Relaxed structures: Ca4SnP

In Ca4SnP, one Sn atom in 4 was replaced by Ga, In or Bi. All runs used one cell of 24 atoms, in which the atoms and the lattice relaxed.

Ca4SnP (P4/mmm), relaxed in r2SCAN+SOC:
{"group": "P4/mmm", "cell": {"a": 5.072, "c": 7.192}, "sites": [["Ca", "4i", 0, 0.5, 0.2644], ["P", "1d", 0.5, 0.5, 0.5], ["Sn", "1a", 0, 0, 0]]}

Ca4SnP (P4/mmm), relaxed in HSE06:
{"group": "P4/mmm", "cell": {"a": 5.087, "c": 7.212}, "sites": [["Ca", "4i", 0, 0.5, 0.2636], ["P", "1d", 0.5, 0.5, 0.5], ["Sn", "1a", 0, 0, 0]]}

Ca4SnP (P4/mmm), relaxed in HISS:
{"group": "P4/mmm", "cell": {"a": 5.087, "c": 7.211}, "sites": [["Ca", "4i", 0, 0.5, 0.2636], ["P", "1d", 0.5, 0.5, 0.5], ["Sn", "1a", 0, 0, 0]]}

Ga substituting for Sn in Ca4SnP (P4/mmm), 1 in 4, relaxed in r2SCAN:
{"group": "I4/mmm", "cell": {"a": 10.152, "c": 14.261}, "sites": [["Ca", "16n", 0, 0.2426, 0.1265], ["Ca", "16n", 0, 0.2511, 0.3669], ["Ga", "2a", 0, 0, 0], ["P", "8f", 0.25, 0.25, 0.25], ["Sn", "2b", 0, 0, 0.5], ["Sn", "4c", 0, 0.5, 0]]}

Ga substituting for Sn in Ca4SnP (P4/mmm), 1 in 4, relaxed in PBEsol:
{"group": "I4/mmm", "cell": {"a": 10.057, "c": 14.131}, "sites": [["Ca", "16n", 0, 0.2429, 0.1264], ["Ca", "16n", 0, 0.2512, 0.3672], ["Ga", "2a", 0, 0, 0], ["P", "8f", 0.25, 0.25, 0.25], ["Sn", "2b", 0, 0, 0.5], ["Sn", "4c", 0, 0.5, 0]]}

Ga substituting for Sn in Ca4SnP (P4/mmm), 1 in 4, relaxed in r2SCAN+SOC:
{"group": "I4/mmm", "cell": {"a": 10.15, "c": 14.259}, "sites": [["Ca", "16n", 0, 0.2427, 0.1265], ["Ca", "16n", 0, 0.2511, 0.3669], ["Ga", "2a", 0, 0, 0], ["P", "8f", 0.25, 0.25, 0.25], ["Sn", "2b", 0, 0, 0.5], ["Sn", "4c", 0, 0.5, 0]]}

Ga substituting for Sn in Ca4SnP (P4/mmm), 1 in 4, relaxed in HSE06:
{"group": "I4/mmm", "cell": {"a": 10.185, "c": 14.311}, "sites": [["Ca", "16n", 0, 0.243, 0.1264], ["Ca", "16n", 0, 0.2511, 0.3673], ["Ga", "2a", 0, 0, 0], ["P", "8f", 0.25, 0.25, 0.25], ["Sn", "2b", 0, 0, 0.5], ["Sn", "4c", 0, 0.5, 0]]}

Ga substituting for Sn in Ca4SnP (P4/mmm), 1 in 4, relaxed in HISS:
{"group": "I4/mmm", "cell": {"a": 10.185, "c": 14.311}, "sites": [["Ca", "16n", 0, 0.2428, 0.1263], ["Ca", "16n", 0, 0.2511, 0.3673], ["Ga", "2a", 0, 0, 0], ["P", "8f", 0.25, 0.25, 0.25], ["Sn", "2b", 0, 0, 0.5], ["Sn", "4c", 0, 0.5, 0]]}

In substituting for Sn in Ca4SnP (P4/mmm), 1 in 4, relaxed in r2SCAN:
{"group": "I4/mmm", "cell": {"a": 10.202, "c": 14.358}, "sites": [["Ca", "16n", 0, 0.248, 0.1295], ["Ca", "16n", 0, 0.251, 0.3677], ["In", "2a", 0, 0, 0], ["P", "8f", 0.25, 0.25, 0.25], ["Sn", "2b", 0, 0, 0.5], ["Sn", "4c", 0, 0.5, 0]]}

In substituting for Sn in Ca4SnP (P4/mmm), 1 in 4, relaxed in PBEsol:
{"group": "I4/mmm", "cell": {"a": 10.104, "c": 14.225}, "sites": [["Ca", "16n", 0, 0.248, 0.1294], ["Ca", "16n", 0, 0.2509, 0.368], ["In", "2a", 0, 0, 0], ["P", "8f", 0.25, 0.25, 0.25], ["Sn", "2b", 0, 0, 0.5], ["Sn", "4c", 0, 0.5, 0]]}

In substituting for Sn in Ca4SnP (P4/mmm), 1 in 4, relaxed in r2SCAN+SOC:
{"group": "I4/mmm", "cell": {"a": 10.199, "c": 14.355}, "sites": [["Ca", "16n", 0, 0.2479, 0.1295], ["Ca", "16n", 0, 0.251, 0.3676], ["In", "2a", 0, 0, 0], ["P", "8f", 0.25, 0.25, 0.25], ["Sn", "2b", 0, 0, 0.5], ["Sn", "4c", 0, 0.5, 0]]}

In substituting for Sn in Ca4SnP (P4/mmm), 1 in 4, relaxed in HSE06:
{"group": "I4/mmm", "cell": {"a": 10.235, "c": 14.402}, "sites": [["Ca", "16n", 0, 0.248, 0.1292], ["Ca", "16n", 0, 0.2511, 0.368], ["In", "2a", 0, 0, 0], ["P", "8f", 0.25, 0.25, 0.25], ["Sn", "2b", 0, 0, 0.5], ["Sn", "4c", 0, 0.5, 0]]}

In substituting for Sn in Ca4SnP (P4/mmm), 1 in 4, relaxed in HISS:
{"group": "I4/mmm", "cell": {"a": 10.237, "c": 14.404}, "sites": [["Ca", "16n", 0, 0.2479, 0.1291], ["Ca", "16n", 0, 0.2512, 0.368], ["In", "2a", 0, 0, 0], ["P", "8f", 0.25, 0.25, 0.25], ["Sn", "2b", 0, 0, 0.5], ["Sn", "4c", 0, 0.5, 0]]}

Bi substituting for Sn in Ca4SnP (P4/mmm), 1 in 4, relaxed in r2SCAN:
{"group": "I4/mmm", "cell": {"a": 10.118, "c": 14.434}, "sites": [["Bi", "2a", 0, 0, 0], ["Ca", "16n", 0, 0.2486, 0.3684], ["Ca", "16n", 0, 0.2546, 0.1361], ["P", "8f", 0.25, 0.25, 0.25], ["Sn", "2b", 0, 0, 0.5], ["Sn", "4c", 0, 0.5, 0]]}

Bi substituting for Sn in Ca4SnP (P4/mmm), 1 in 4, relaxed in PBEsol:
{"group": "I4/mmm", "cell": {"a": 10.025, "c": 14.294}, "sites": [["Bi", "2a", 0, 0, 0], ["Ca", "16n", 0, 0.2486, 0.3688], ["Ca", "16n", 0, 0.2546, 0.1356], ["P", "8f", 0.25, 0.25, 0.25], ["Sn", "2b", 0, 0, 0.5], ["Sn", "4c", 0, 0.5, 0]]}

Bi substituting for Sn in Ca4SnP (P4/mmm), 1 in 4, relaxed in r2SCAN+SOC:
{"group": "I4/mmm", "cell": {"a": 10.114, "c": 14.429}, "sites": [["Bi", "2a", 0, 0, 0], ["Ca", "16n", 0, 0.2486, 0.3684], ["Ca", "16n", 0, 0.2545, 0.1361], ["P", "8f", 0.25, 0.25, 0.25], ["Sn", "2b", 0, 0, 0.5], ["Sn", "4c", 0, 0.5, 0]]}

Bi substituting for Sn in Ca4SnP (P4/mmm), 1 in 4, relaxed in HSE06:
{"group": "I4/mmm", "cell": {"a": 10.144, "c": 14.471}, "sites": [["Bi", "2a", 0, 0, 0], ["Ca", "16n", 0, 0.2485, 0.3688], ["Ca", "16n", 0, 0.2544, 0.1358], ["P", "8f", 0.25, 0.25, 0.25], ["Sn", "2b", 0, 0, 0.5], ["Sn", "4c", 0, 0.5, 0]]}

Bi substituting for Sn in Ca4SnP (P4/mmm), 1 in 4, relaxed in HISS:
{"group": "I4/mmm", "cell": {"a": 10.143, "c": 14.47}, "sites": [["Bi", "2a", 0, 0, 0], ["Ca", "16n", 0, 0.2485, 0.3688], ["Ca", "16n", 0, 0.2545, 0.1359], ["P", "8f", 0.25, 0.25, 0.25], ["Sn", "2b", 0, 0, 0.5], ["Sn", "4c", 0, 0.5, 0]]}
